Relaxed structures: C8H2Cl4O4

Hydrostatic pressure was applied to C8H2Cl4O4. The atoms and the lattice relaxed at each pressure.

C8H2Cl4O4 (C2/m), relaxed in HSE06+D3 (VASP):
{"group": "C2/m", "cell": {"a": 8.256, "b": 11.459, "c": 5.863, "beta": 97.81}, "sites": [["C", "4i", 0.1309, 0.5, 0.1751], ["C", "4i", 0.2096, 0, 0.6682], ["C", "8j", 0.0642, 0.3947, 0.0904], ["Cl", "8j", 0.1369, 0.2676, 0.2149], ["H", "4i", 0.1027, 0, 0.3619], ["O", "4i", 0.0837, 0, 0.7565], ["O", "4i", 0.2173, 0, 0.4475]]}

C8H2Cl4O4 (C2/m), relaxed in r2SCAN+D3(BJ) (our DFT code):
{"group": "C2/m", "cell": {"a": 8.087, "b": 11.137, "c": 5.78, "beta": 95.86}, "sites": [["C", "4i", 0.1284, 0.5, 0.1791], ["C", "4i", 0.2118, 0, 0.6643], ["C", "8j", 0.0629, 0.3915, 0.0922], ["Cl", "8j", 0.1345, 0.2602, 0.2206], ["H", "4i", 0.107, 0, 0.3584], ["O", "4i", 0.0823, 0, 0.7558], ["O", "4i", 0.2235, 0, 0.4402]]}

C8H2Cl4O4 (C2/m), relaxed in BEEF-vdW (VASP):
{"group": "C2/m", "cell": {"a": 8.44, "b": 11.802, "c": 5.698, "beta": 96.35}, "sites": [["C", "4i", 0.1275, 0.5, 0.1796], ["C", "4i", 0.2153, 0, 0.6661], ["C", "8j", 0.0621, 0.3972, 0.0926], ["Cl", "8j", 0.1316, 0.2725, 0.2215], ["H", "4i", 0.1129, 0, 0.3522], ["O", "4i", 0.0915, 0, 0.7611], ["O", "4i", 0.2235, 0, 0.434]]}

C8H2Cl4O4 (C2/m), at 1.5 GPa, relaxed in HSE06+D3 (VASP):
{"group": "C2/m", "cell": {"a": 8.04, "b": 11.152, "c": 5.344, "beta": 93.26}, "sites": [["C", "4i", 0.1263, 0.5, 0.1871], ["C", "4i", 0.2137, 0, 0.6556], ["C", "8j", 0.0615, 0.392, 0.0969], ["Cl", "8j", 0.1297, 0.2618, 0.2307], ["H", "4i", 0.1062, 0, 0.3325], ["O", "4i", 0.0848, 0, 0.7659], ["O", "4i", 0.2229, 0, 0.4128]]}

C8H2Cl4O4 (C2/m), at 1.5 GPa, relaxed in rVV10 (our DFT code):
{"group": "C2/m", "cell": {"a": 8.052, "b": 10.965, "c": 5.279, "beta": 91.87}, "sites": [["C", "4i", 0.1243, 0.5, 0.191], ["C", "4i", 0.2158, 0, 0.6535], ["C", "8j", 0.0603, 0.3895, 0.0985], ["Cl", "8j", 0.1287, 0.2549, 0.2355], ["H", "4i", 0.1083, 0, 0.3268], ["O", "4i", 0.0856, 0, 0.7698], ["O", "4i", 0.2265, 0, 0.4035]]}

C8H2Cl4O4 (C2/m), at 1.5 GPa, relaxed in r2SCAN+D3(BJ) (our DFT code):
{"group": "C2/m", "cell": {"a": 7.925, "b": 10.92, "c": 5.386, "beta": 92.4}, "sites": [["C", "4i", 0.1248, 0.5, 0.1885], ["C", "4i", 0.215, 0, 0.6544], ["C", "8j", 0.0608, 0.3896, 0.0972], ["Cl", "8j", 0.1293, 0.2559, 0.2323], ["H", "4i", 0.1094, 0, 0.3356], ["O", "4i", 0.083, 0, 0.7632], ["O", "4i", 0.2278, 0, 0.4133]]}

C8H2Cl4O4 (C2/m), at 1.5 GPa, relaxed in BEEF-vdW (VASP):
{"group": "C2/m", "cell": {"a": 8.231, "b": 11.367, "c": 5.448, "beta": 93.7}, "sites": [["C", "4i", 0.1252, 0.5, 0.1858], ["C", "4i", 0.2168, 0, 0.6593], ["C", "8j", 0.0609, 0.3935, 0.0959], ["Cl", "8j", 0.1284, 0.2644, 0.2291], ["H", "4i", 0.1145, 0, 0.3376], ["O", "4i", 0.0894, 0, 0.765], ["O", "4i", 0.2273, 0, 0.4169]]}

C8H2Cl4O4 (C2/m), at 3 GPa, relaxed in HSE06+D3 (VASP):
{"group": "C2/m", "cell": {"a": 7.934, "b": 10.918, "c": 5.209, "beta": 91.85}, "sites": [["C", "4i", 0.1246, 0.5, 0.1915], ["C", "4i", 0.2151, 0, 0.6508], ["C", "8j", 0.0607, 0.3898, 0.0991], ["Cl", "8j", 0.1283, 0.2571, 0.2349], ["H", "4i", 0.1068, 0, 0.3234], ["O", "4i", 0.0842, 0, 0.7679], ["O", "4i", 0.2251, 0, 0.4018]]}

C8H2Cl4O4 (C2/m), at 3 GPa, relaxed in rVV10 (our DFT code):
{"group": "C2/m", "cell": {"a": 7.972, "b": 10.803, "c": 5.163, "beta": 90.82}, "sites": [["C", "4i", 0.1228, 0.5, 0.1952], ["C", "4i", 0.2169, 0, 0.6491], ["C", "8j", 0.0596, 0.3879, 0.1005], ["Cl", "8j", 0.1279, 0.2517, 0.2386], ["H", "4i", 0.1084, 0, 0.3184], ["O", "4i", 0.0854, 0, 0.7715], ["O", "4i", 0.2279, 0, 0.3936]]}

C8H2Cl4O4 (C2/m), at 3 GPa, relaxed in r2SCAN+D3(BJ) (our DFT code):
{"group": "C2/m", "cell": {"a": 7.856, "b": 10.758, "c": 5.232, "beta": 91.18}, "sites": [["C", "4i", 0.1232, 0.5, 0.1931], ["C", "4i", 0.2161, 0, 0.6496], ["C", "8j", 0.0601, 0.388, 0.0995], ["Cl", "8j", 0.1283, 0.2526, 0.2363], ["H", "4i", 0.109, 0, 0.3254], ["O", "4i", 0.0832, 0, 0.7662], ["O", "4i", 0.2288, 0, 0.4012]]}

C8H2Cl4O4 (C2/m), at 3 GPa, relaxed in BEEF-vdW (VASP):
{"group": "C2/m", "cell": {"a": 8.104, "b": 11.126, "c": 5.31, "beta": 92.33}, "sites": [["C", "4i", 0.1238, 0.5, 0.1899], ["C", "4i", 0.2175, 0, 0.6546], ["C", "8j", 0.0602, 0.3913, 0.098], ["Cl", "8j", 0.1273, 0.2598, 0.2332], ["H", "4i", 0.1144, 0, 0.3284], ["O", "4i", 0.0879, 0, 0.767], ["O", "4i", 0.229, 0, 0.4062]]}

C8H2Cl4O4 (C2/m), at 4.5 GPa, relaxed in HSE06+D3 (VASP):
{"group": "C2/m", "cell": {"a": 7.842, "b": 10.749, "c": 5.133, "beta": 90.92}, "sites": [["C", "4i", 0.1232, 0.5, 0.1945], ["C", "4i", 0.2161, 0, 0.6475], ["C", "8j", 0.0601, 0.3881, 0.1006], ["Cl", "8j", 0.1277, 0.2537, 0.2373], ["H", "4i", 0.107, 0, 0.3179], ["O", "4i", 0.0834, 0, 0.7688], ["O", "4i", 0.2269, 0, 0.395]]}

C8H2Cl4O4 (C2/m), at 4.5 GPa, relaxed in rVV10 (our DFT code):
{"group": "C2/m", "cell": {"a": 7.914, "b": 10.685, "c": 5.076, "beta": 90.13}, "sites": [["C", "4i", 0.1215, 0.5, 0.1987], ["C", "4i", 0.2178, 0, 0.6455], ["C", "8j", 0.0591, 0.3868, 0.1022], ["Cl", "8j", 0.1276, 0.2493, 0.2407], ["H", "4i", 0.108, 0, 0.3119], ["O", "4i", 0.0855, 0, 0.7728], ["O", "4i", 0.2287, 0, 0.3859]]}

C8H2Cl4O4 (C2/m), at 4.5 GPa, relaxed in r2SCAN+D3(BJ) (our DFT code):
{"group": "C2/m", "cell": {"a": 7.805, "b": 10.639, "c": 5.126, "beta": 90.41}, "sites": [["C", "4i", 0.122, 0.5, 0.1968], ["C", "4i", 0.2169, 0, 0.6457], ["C", "8j", 0.0595, 0.3869, 0.1013], ["Cl", "8j", 0.1279, 0.2502, 0.2389], ["H", "4i", 0.1083, 0, 0.3179], ["O", "4i", 0.0835, 0, 0.7682], ["O", "4i", 0.2292, 0, 0.3924]]}

C8H2Cl4O4 (C2/m), at 4.5 GPa, relaxed in BEEF-vdW (VASP):
{"group": "C2/m", "cell": {"a": 8.02, "b": 10.95, "c": 5.202, "beta": 91.4}, "sites": [["C", "4i", 0.1226, 0.5, 0.1936], ["C", "4i", 0.2181, 0, 0.6505], ["C", "8j", 0.0597, 0.3896, 0.0998], ["Cl", "8j", 0.127, 0.2564, 0.2362], ["H", "4i", 0.1138, 0, 0.3208], ["O", "4i", 0.0873, 0, 0.7685], ["O", "4i", 0.2298, 0, 0.3972]]}

C8H2Cl4O4 (C2/m), at 6 GPa, relaxed in HSE06+D3 (VASP):
{"group": "C2/m", "cell": {"a": 7.788, "b": 10.627, "c": 5.056, "beta": 90.29}, "sites": [["C", "4i", 0.1221, 0.5, 0.1974], ["C", "4i", 0.2167, 0, 0.6445], ["C", "8j", 0.0596, 0.387, 0.102], ["Cl", "8j", 0.1276, 0.2512, 0.2392], ["H", "4i", 0.1064, 0, 0.3123], ["O", "4i", 0.0833, 0, 0.7702], ["O", "4i", 0.2275, 0, 0.3884]]}

C8H2Cl4O4 (C2/m), at 6 GPa, relaxed in rVV10 (our DFT code):
{"group": "C2/m", "cell": {"a": 7.865, "b": 10.591, "c": 5.007, "beta": 90.39}, "sites": [["C", "4i", 0.1203, 0.5, 0.7982], ["C", "4i", 0.2185, 0, 0.3577], ["C", "8j", 0.0586, 0.3859, 0.8963], ["Cl", "8j", 0.1276, 0.2474, 0.7577], ["H", "4i", 0.1074, 0, 0.6935], ["O", "4i", 0.0856, 0, 0.2263], ["O", "4i", 0.2292, 0, 0.6207]]}

C8H2Cl4O4 (C2/m), at 6 GPa, relaxed in r2SCAN+D3(BJ) (our DFT code):
{"group": "C2/m", "cell": {"a": 7.763, "b": 10.543, "c": 5.046, "beta": 90.15}, "sites": [["C", "4i", 0.1208, 0.5, 0.7999], ["C", "4i", 0.2177, 0, 0.3575], ["C", "8j", 0.059, 0.386, 0.8971], ["Cl", "8j", 0.1278, 0.2483, 0.7593], ["H", "4i", 0.1075, 0, 0.688], ["O", "4i", 0.0838, 0, 0.2304], ["O", "4i", 0.2295, 0, 0.6147]]}

C8H2Cl4O4 (C2/m), at 6 GPa, relaxed in BEEF-vdW (VASP):
{"group": "C2/m", "cell": {"a": 7.954, "b": 10.805, "c": 5.113, "beta": 90.7}, "sites": [["C", "4i", 0.1215, 0.5, 0.1971], ["C", "4i", 0.2188, 0, 0.6469], ["C", "8j", 0.0592, 0.3883, 0.1015], ["Cl", "8j", 0.1268, 0.2535, 0.2386], ["H", "4i", 0.113, 0, 0.3143], ["O", "4i", 0.087, 0, 0.7696], ["O", "4i", 0.2304, 0, 0.3894]]}
